MnCr3Te4 (P-42m)

MnCr3Te4 was built from MnFe3Se4 (P-43m) by replacing Se by Te, then replacing Fe by Cr.

Method
VASP relaxed the cell in PBEsol, with PBE PAW potentials (Cr_pv, Mn_pv, Te), a 500 eV cutoff, Gaussian smearing of 0.1 eV. A copy was also relaxed with the machine-learned potential PET-OMat-S.

Computing times, on virtual CPUs of a shared AMD EPYC server
Method | k-points | One run
PBEsol (VASP) | 6×6×6 | not given
r2SCAN (our DFT code) | 6×6×6 | 1.7 min on 1 CPU
PET-OMat-S | n/a | under 1 s on 1 CPU
PBEsol+DMFT (w2dynamics) | 6×6×6 | not given
One run is the wall time to compute the 8-atom cell from scratch, at fixed geometry with those k-points, plus any analysis of its bands, orbitals and charges, which differs between methods. DMFT's k-points and times are for primitive cells, which can have fewer atoms, and one run covers its bands and all the iterations of its loop.

The formation energy's elemental references include antiferromagnetic fcc Mn. The anisotropy is the energy with the spins across an axis, as a mean over such directions, less that with them along it. Here that axis is the magnetic structure's main axis of symmetry. It is the spin-orbit part alone, with no dipolar or shape energy, for a perfectly ordered crystal at 0 K, from the magnetic force theorem on a finer k-mesh than the one listed (in the first method, 10×11×11). In tests on 17 metals, PBEsol gave the measured sign for 16, but came within a factor of two for only 10. A semiconductor whose gap it closes can get the wrong sign, as MnTe did. Bulk MnCr3Te4 was computed with one antiparallel order, which can lower its symmetry. At its relaxed geometry under PBEsol, the parallel order ends about 105 meV per magnetic atom higher, and no other order was tried.

Properties
Property | PBEsol | PET-OMat-S
Formation energy (eV/atom) | 0.205 | 0.053
Spin moment per atom (μB) | 0.10 | n/a
Volume per atom (Å³) | 25.30 | 30.62
Magnetocrystalline anisotropy (positive for an easy axis), in meV/atom | −0.038 | n/a

It has no band gap in PBEsol, and the states at the Fermi level are mainly Cr d. r2SCAN in our DFT code disagrees on the formation energy, giving −0.211 eV/atom. LDA in our DFT code disagrees on the magnetocrystalline anisotropy (positive for an easy axis), giving 0.068 meV/atom. The hybrid HSE06 in our DFT code has no result, as its electronic state failed the program's own checks. The hybrid HSE06 in the program VASP has no result, as it failed a test of convergence. Dynamical mean-field theory (PBEsol+DMFT in w2dynamics; U = 4.5 eV and J = 0.7 eV on Cr d; U = 6 eV and J = 0.76 eV on Mn d; a static U of 2 eV on Te p) describes the paramagnet at 600 K. Such results depend on U and J, and some true Mott insulators stay metals. The paramagnet is a bad metal, in which d electrons of Mn and Cr scatter too strongly to form quasiparticles, so it has no mass enhancement. It has unscreened d moments of up to 4.1 μB.

Stability
At 0 K, PBEsol in our DFT code finds a vibration that is very soft or unstable, though LDA in our DFT code finds no imaginary vibration at the zone centre. In PBEsol it is unstable against its elements.

Structure
Tetragonal, P-42m (No. 111), with a = 5.669 Å, c = 6.297 Å
Mn 1a (0, 0, 0)
Cr 1c (0, 0, 1/2), 2e (0, 1/2, 0)
Te 4n (0.270, 0.730, 0.261)